Monoclinic Zr6C3O2 from first principles

The starting structure is a calculated one from the Alexandria database (agm005598846).

Our DFT code relaxed the cell in r2SCAN, with our DFT code's soft PAW datasets, plane waves to 500 eV, Gaussian smearing of 0.1 eV. A copy was also relaxed with PBEsol (our DFT code) and the machine-learned potential MACE-MPA-0.

Computing times, on virtual CPUs of a shared AMD EPYC server
Method | k-points | One run
r2SCAN (our DFT code) | 7×7×6 | 1.7 min on 1 CPU
r2SCAN (VASP) | 7×7×6 | not given
PBEsol (our DFT code) | 7×7×6 | 60 s on 1 CPU
r2SCAN (our DFT code, second run) | 7×7×6 | 64 s on 1 CPU
HSE06 (our DFT code) | 7×7×6 | 86 s on 6 CPUs
MACE-MPA-0 | n/a | under 1 s on 1 CPU
One run is the wall time to compute the 11-atom cell from scratch, at fixed geometry with those k-points, plus any analysis of its bands, orbitals and charges, which differs between methods.

The formation energy's elemental references include diamond-cubic C. The density of states is a broadened average over interpolated bands, and can be 20% or more from the value at the Fermi level itself.

data_Zr6C3O2
_symmetry_space_group_name_H-M 'C2/m'
_symmetry_Int_Tables_number 12
_cell_length_a 5.714
_cell_length_b 9.884
_cell_length_c 5.695
_cell_angle_alpha 90
_cell_angle_beta 109.55
_cell_angle_gamma 90
loop_
_atom_site_label
_atom_site_fract_x
_atom_site_fract_y
_atom_site_fract_z
C1 0 0 0
C2 0 0.3332 0
O1 0 0.1652 0.5
Zr1 0.7519 0 0.2325
Zr2 0.2426 0.1708 0.2393

At 0 K, PBEsol finds no imaginary vibration at the zone centre.

Property | Method and value
Formation energy (eV/atom) | r2SCAN gives −1.723, PBEsol gives −1.640, MACE-MPA-0 gives −1.530
Volume per atom (Å³) | r2SCAN gives 13.78, PBEsol gives 13.43, MACE-MPA-0 gives 13.92
Bulk modulus (GPa) | PBEsol gives 198, MACE-MPA-0 gives 181
Density of states within 0.4 eV of E_F (states/eV per atom) | r2SCAN gives 0.29, PBEsol gives 0.29
Shear modulus (GPa) | PBEsol gives 119, MACE-MPA-0 gives 100
Debye temperature from elasticity (K) | PBEsol gives 576, MACE-MPA-0 gives 533

It has no band gap in r2SCAN, and the states at the Fermi level are mainly Zr d. It has none in HSE06 either.